Computed properties of Zr2CrTi2Mn (Cmcm)

Zr2CrTi2Mn was derived from Zr2CrMn3 (P63/mmc) by replacing 66.7% of the Mn by Ti in an ordered pattern.

The geometry is from PBEsol (our DFT code, 420 eV cutoff) under symmetry constraints. Values from the hybrid HSE06 (our DFT code) and the machine-learned potential PET-OMat-S follow a separate relaxation.

Computing times, on virtual CPUs of a shared AMD EPYC server
Method | k-points | One run
PBEsol (our DFT code) | 8×8×4 | 66 s on 1 CPU
r2SCAN (VASP) | 8×8×4 | not given
TM (VASP) | 8×8×4 | not given
HSE06 (our DFT code) | 8×8×4 | 64 s on 12 CPUs
HISS (our DFT code) | 8×8×4 | 72 s on 12 CPUs
PET-OMat-S | n/a | under 1 s on 1 CPU
One run is the wall time to compute the 12-atom cell from scratch, at fixed geometry with those k-points, plus any analysis of its bands, orbitals and charges, which differs between methods.

The properties listed below are for a state with no moment on Cr or Mn. The formation energy's elemental references include antiferromagnetic fcc Mn. HSE06 tends to make a metal's bands too wide and its moments too large, so a GGA is often nearer to measurement. The density of states is a broadened average over interpolated bands, and can be 20% or more from the value at the Fermi level itself. A review of the runs doubts the formation energy from r2SCAN (VASP), as a missing or small moment may come from starting with too little spin, or none.

The crystal is orthorhombic (Cmcm). Its primitive cell in POSCAR format:
Zr2CrTi2Mn
1.0
4.9945 0.3176 0
-2.2222 4.4841 0
0 0 8.3752
Cr Ti Mn Zr
2 4 2 4
Direct
0 0 0
0 0 0.5
0.831 0.6634 0.25
0.169 0.3366 0.75
0.3366 0.169 0.25
0.6634 0.831 0.75
0.1606 0.8394 0.75
0.8394 0.1606 0.25
0.3274 0.6726 0.0588
0.6726 0.3274 0.9412
0.6726 0.3274 0.5588
0.3274 0.6726 0.4412

At 0 K, PBEsol finds no imaginary vibration at the zone centre, though PET-OMat-S finds it unstable, with imaginary vibration at the zone centre (down to 45i cm⁻¹).

Property | Method and value
Formation energy (eV/atom) | PBEsol gives −0.067, HSE06 gives 0.444, PET-OMat-S gives −0.049
Volume per atom (Å³) | PBEsol gives 16.12, HSE06 gives 16.78, PET-OMat-S gives 16.70
Bulk modulus (GPa) | PBEsol gives 145, PET-OMat-S gives 120
Density of states within 0.4 eV of E_F (states/eV per atom) | PBEsol gives 1.10, HSE06 gives 0.65
Shear modulus (GPa) | PBEsol gives 35, PET-OMat-S gives 19

It has no band gap in PBEsol. It has none in HSE06 or HISS either.